Relaxed structures: WMo3Te8

A uniaxial stress strained WMo3Te8 along [0001]. Positive strain is tensile. The atoms and the rest of the lattice relaxed, so that the only stress is the imposed one.

WMo3Te8 (P-6m2), +1% uniaxial strain along [0001], relaxed in rev-vdW-DF2 (VASP):
{"group": "P-6m2", "cell": {"a": 3.532, "c": 28.427}, "sites": [["Mo", "1a", 0, 0, 0], ["Mo", "2i", "2/3", "1/3", 0.2498], ["Te", "2g", 0, 0, 0.1858], ["Te", "2g", 0, 0, 0.3137], ["Te", "2i", "2/3", "1/3", 0.064], ["Te", "2i", "2/3", "1/3", 0.4358], ["W", "1b", 0, 0, 0.5]]}

WMo3Te8 (P-6m2), +2% uniaxial strain along [0001], relaxed in rev-vdW-DF2 (VASP):
{"group": "P-6m2", "cell": {"a": 3.53, "c": 28.709}, "sites": [["Mo", "1a", 0, 0, 0], ["Mo", "2i", "2/3", "1/3", 0.2497], ["Te", "2g", 0, 0, 0.1863], ["Te", "2g", 0, 0, 0.3131], ["Te", "2i", "2/3", "1/3", 0.0634], ["Te", "2i", "2/3", "1/3", 0.4363], ["W", "1b", 0, 0, 0.5]]}

WMo3Te8 (P-6m2), +3% uniaxial strain along [0001], relaxed in rev-vdW-DF2 (VASP):
{"group": "P-6m2", "cell": {"a": 3.528, "c": 28.99}, "sites": [["Mo", "1a", 0, 0, 0], ["Mo", "2i", "2/3", "1/3", 0.2497], ["Te", "2g", 0, 0, 0.1868], ["Te", "2g", 0, 0, 0.3125], ["Te", "2i", "2/3", "1/3", 0.0628], ["Te", "2i", "2/3", "1/3", 0.4369], ["W", "1b", 0, 0, 0.5]]}

WMo3Te8 (P-6m2), +3% uniaxial strain along [0001], other dimensions held, relaxed in rev-vdW-DF2 (VASP):
{"group": "P-6m2", "cell": {"a": 3.535, "c": 28.99}, "sites": [["Mo", "1a", 0, 0, 0], ["Mo", "2i", "2/3", "1/3", 0.2497], ["Te", "2g", 0, 0, 0.1869], ["Te", "2g", 0, 0, 0.3124], ["Te", "2i", "2/3", "1/3", 0.0628], ["Te", "2i", "2/3", "1/3", 0.437], ["W", "1b", 0, 0, 0.5]]}
